Relaxed structures: CrRh5

In CrRh5, a fraction x of the Cr atoms was replaced by V. Every composition used one cell of 24 atoms with 4 of these sites, and the atoms and the lattice relaxed.

CrRh5 (Amm2), relaxed in r2SCAN:
{"group": "Amm2", "cell": {"a": 4.265, "b": 8.058, "c": 4.652}, "sites": [["Cr", "2a", 0, 0, 0.9994], ["Rh", "2b", 0.5, 0, 0.3286], ["Rh", "4d", 0, 0.1667, 0.5], ["Rh", "4e", 0.5, 0.1642, 0.836]]}

CrRh5 (Amm2), relaxed in PBEsol:
{"group": "Amm2", "cell": {"a": 4.246, "b": 8.018, "c": 4.629}, "sites": [["Cr", "2a", 0, 0, 0.9996], ["Rh", "2b", 0.5, 0, 0.3289], ["Rh", "4d", 0, 0.1667, 0.5], ["Rh", "4e", 0.5, 0.1644, 0.8358]]}

CrRh5 (Amm2), relaxed in r2SCAN+rVV10:
{"group": "Amm2", "cell": {"a": 4.254, "b": 8.032, "c": 4.637}, "sites": [["Cr", "2a", 0, 0, 0.9995], ["Rh", "2b", 0.5, 0, 0.3287], ["Rh", "4d", 0, 0.1667, 0.5], ["Rh", "4e", 0.5, 0.1643, 0.8359]]}

CrRh5 (Amm2), relaxed in HSE06:
{"group": "Amm2", "cell": {"a": 4.245, "b": 7.999, "c": 4.617}, "sites": [["Cr", "2a", 0, 0, 0.9987], ["Rh", "2b", 0.5, 0, 0.3298], ["Rh", "4d", 0, 0.1669, 0.4999], ["Rh", "4e", 0.5, 0.1645, 0.8358]]}

VCr3Rh20 (Fmm2), relaxed in PBEsol:
{"group": "Fmm2", "cell": {"a": 8.503, "b": 16.059, "c": 9.27}, "sites": [["Cr", "4a", 0, 0, 0.5003], ["Cr", "8c", 0, 0.2499, 0.2503], ["Rh", "8b", 0.25, 0.25, 0.0855], ["Rh", "8c", 0, 0.0835, 0.7499], ["Rh", "8c", 0, 0.0839, 0.2504], ["Rh", "8c", 0, 0.1669, 0.4997], ["Rh", "8c", 0, 0.1671, 0.0001], ["Rh", "8d", 0.2488, 0, 0.3343], ["Rh", "16e", 0.2492, 0.0827, 0.5825], ["Rh", "16e", 0.2496, 0.1677, 0.8323], ["V", "4a", 0, 0, 0.0002]]}

VCr3Rh20 (Fmm2), relaxed in r2SCAN+rVV10:
{"group": "Fmm2", "cell": {"a": 8.52, "b": 16.085, "c": 9.285}, "sites": [["Cr", "4a", 0, 0, 0.5003], ["Cr", "8c", 0, 0.2499, 0.2503], ["Rh", "8b", 0.25, 0.25, 0.0856], ["Rh", "8c", 0, 0.0834, 0.75], ["Rh", "8c", 0, 0.0839, 0.2504], ["Rh", "8c", 0, 0.1669, 0.4997], ["Rh", "8c", 0, 0.167, 0.0001], ["Rh", "8d", 0.2487, 0, 0.3344], ["Rh", "16e", 0.2492, 0.0827, 0.5824], ["Rh", "16e", 0.2496, 0.1678, 0.8322], ["V", "4a", 0, 0, 0.0002]]}

VCr3Rh20 (Fmm2), relaxed in HSE06:
{"group": "Fmm2", "cell": {"a": 8.501, "b": 16.02, "c": 9.249}, "sites": [["Cr", "4a", 0, 0, 0.5007], ["Cr", "8c", 0, 0.2499, 0.2507], ["Rh", "8b", 0.25, 0.25, 0.0849], ["Rh", "8c", 0, 0.0834, 0.7501], ["Rh", "8c", 0, 0.0839, 0.2502], ["Rh", "8c", 0, 0.1668, 0.4998], ["Rh", "8c", 0, 0.1669, 0.0001], ["Rh", "8d", 0.2488, 0, 0.3339], ["Rh", "16e", 0.2492, 0.0828, 0.5826], ["Rh", "16e", 0.2498, 0.1677, 0.8323], ["V", "4a", 0, 0, 0.0003]]}

VCrRh10 (Cm), relaxed in r2SCAN:
{"group": "Cm", "cell": {"a": 9.327, "b": 8.555, "c": 4.665, "beta": 120.0}, "sites": [["Cr", "2a", 0.0003, 0.5, 0.9996], ["Rh", "2a", 0.1666, 0.5, 0.6676], ["Rh", "2a", 0.167, 0, 0.6658], ["Rh", "2a", 0.333, 0.5, 0.3318], ["Rh", "2a", 0.3336, 0, 0.3345], ["Rh", "4b", 0.1653, 0.2514, 0.3307], ["Rh", "4b", 0.3345, 0.2486, 0], ["Rh", "4b", 0.4999, 0.2497, 0.6693], ["V", "2a", 0.0002, 0, 0.0006]]}

VCrRh10 (Cm), relaxed in PBEsol:
{"group": "Cm", "cell": {"a": 9.282, "b": 8.514, "c": 4.642, "beta": 120.0}, "sites": [["Cr", "2a", 0.0002, 0.5, 0.9997], ["Rh", "2a", 0.1664, 0.5, 0.6673], ["Rh", "2a", 0.1671, 0, 0.6661], ["Rh", "2a", 0.3329, 0.5, 0.332], ["Rh", "2a", 0.3337, 0, 0.3345], ["Rh", "4b", 0.1653, 0.2513, 0.3309], ["Rh", "4b", 0.3345, 0.2487, 0], ["Rh", "4b", 0.4999, 0.2497, 0.6692], ["V", "2a", 0.0002, 0, 0.0004]]}

VCrRh10 (Cm), relaxed in r2SCAN+rVV10:
{"group": "Cm", "cell": {"a": 9.297, "b": 8.531, "c": 4.65, "beta": 120.0}, "sites": [["Cr", "2a", 0.0003, 0.5, 0.9996], ["Rh", "2a", 0.1665, 0.5, 0.6674], ["Rh", "2a", 0.1671, 0, 0.666], ["Rh", "2a", 0.333, 0.5, 0.3319], ["Rh", "2a", 0.3336, 0, 0.3345], ["Rh", "4b", 0.1653, 0.2514, 0.3308], ["Rh", "4b", 0.3345, 0.2487, 0], ["Rh", "4b", 0.4999, 0.2496, 0.6693], ["V", "2a", 0.0002, 0, 0.0005]]}

VCrRh10 (Cm), relaxed in HSE06:
{"group": "Cm", "cell": {"a": 9.263, "b": 8.512, "c": 4.632, "beta": 120.0}, "sites": [["Cr", "2a", 0.4994, 0, 0.9985], ["Rh", "2a", 0.1666, 0.5, 0.6676], ["Rh", "2a", 0.1669, 0, 0.6658], ["Rh", "2a", 0.3332, 0.5, 0.3321], ["Rh", "2a", 0.3332, 0, 0.334], ["Rh", "4b", 0.0001, 0.2505, 0.669], ["Rh", "4b", 0.1659, 0.2512, 0.3319], ["Rh", "4b", 0.3344, 0.2489, 0.0002], ["V", "2a", 0.4997, 0.5, 0.9998]]}

V3CrRh20 (Fmm2), relaxed in PBEsol:
{"group": "Fmm2", "cell": {"a": 8.524, "b": 16.103, "c": 9.294}, "sites": [["Cr", "4a", 0, 0, 0.0004], ["Rh", "8b", 0.25, 0.25, 0.0834], ["Rh", "8c", 0, 0.0827, 0.2496], ["Rh", "8c", 0, 0.0833, 0.7502], ["Rh", "8c", 0, 0.1662, 0], ["Rh", "8c", 0, 0.1664, 0.5005], ["Rh", "8d", 0.2487, 0, 0.8347], ["Rh", "16e", 0.2492, 0.0827, 0.0828], ["Rh", "16e", 0.2494, 0.1669, 0.3329], ["V", "4a", 0, 0, 0.5], ["V", "8c", 0, 0.2499, 0.7502]]}

V3CrRh20 (Fmm2), relaxed in r2SCAN+rVV10:
{"group": "Fmm2", "cell": {"a": 8.541, "b": 16.132, "c": 9.311}, "sites": [["Cr", "4a", 0, 0, 0.0004], ["Rh", "8b", 0.25, 0.25, 0.0834], ["Rh", "8c", 0, 0.0827, 0.2496], ["Rh", "8c", 0, 0.0833, 0.7502], ["Rh", "8c", 0, 0.1663, 0], ["Rh", "8c", 0, 0.1664, 0.5005], ["Rh", "8d", 0.2486, 0, 0.8347], ["Rh", "16e", 0.2492, 0.0826, 0.0827], ["Rh", "16e", 0.2494, 0.1669, 0.3329], ["V", "4a", 0, 0, 0.5], ["V", "8c", 0, 0.2498, 0.7502]]}

V3CrRh20 (Fmm2), relaxed in HSE06:
{"group": "Fmm2", "cell": {"a": 8.521, "b": 16.076, "c": 9.279}, "sites": [["Cr", "4a", 0, 0, 0.0007], ["Rh", "8b", 0.25, 0.25, 0.0831], ["Rh", "8c", 0, 0.0828, 0.2498], ["Rh", "8c", 0, 0.0835, 0.7501], ["Rh", "8c", 0, 0.1665, 0], ["Rh", "8c", 0, 0.1665, 0.5005], ["Rh", "8d", 0.2487, 0, 0.8342], ["Rh", "16e", 0.2492, 0.0827, 0.0828], ["Rh", "16e", 0.2496, 0.1667, 0.3331], ["V", "4a", 0, 0, 0.5], ["V", "8c", 0, 0.2498, 0.7502]]}

VRh5 (Amm2), relaxed in r2SCAN:
{"group": "Amm2", "cell": {"a": 4.287, "b": 8.104, "c": 4.678}, "sites": [["Rh", "2b", 0.5, 0, 0.3326], ["Rh", "4d", 0, 0.1666, 0.4999], ["Rh", "4e", 0.5, 0.1662, 0.8339], ["V", "2a", 0, 0, 0.9999]]}

VRh5 (Amm2), relaxed in PBEsol:
{"group": "Amm2", "cell": {"a": 4.267, "b": 8.063, "c": 4.654}, "sites": [["Rh", "2b", 0.5, 0, 0.3327], ["Rh", "4d", 0, 0.1666, 0.4999], ["Rh", "4e", 0.5, 0.1662, 0.8338], ["V", "2a", 0, 0, 0.9998]]}

VRh5 (Amm2), relaxed in r2SCAN+rVV10:
{"group": "Amm2", "cell": {"a": 4.275, "b": 8.078, "c": 4.663}, "sites": [["Rh", "2b", 0.5, 0, 0.3326], ["Rh", "4d", 0, 0.1666, 0.4999], ["Rh", "4e", 0.5, 0.1662, 0.8339], ["V", "2a", 0, 0, 0.9998]]}

VRh5 (Amm2), relaxed in HSE06:
{"group": "Amm2", "cell": {"a": 4.265, "b": 8.053, "c": 4.648}, "sites": [["Rh", "2b", 0.5, 0, 0.3336], ["Rh", "4d", 0, 0.1665, 0.4997], ["Rh", "4e", 0.5, 0.1666, 0.8335], ["V", "2a", 0, 0, 0]]}
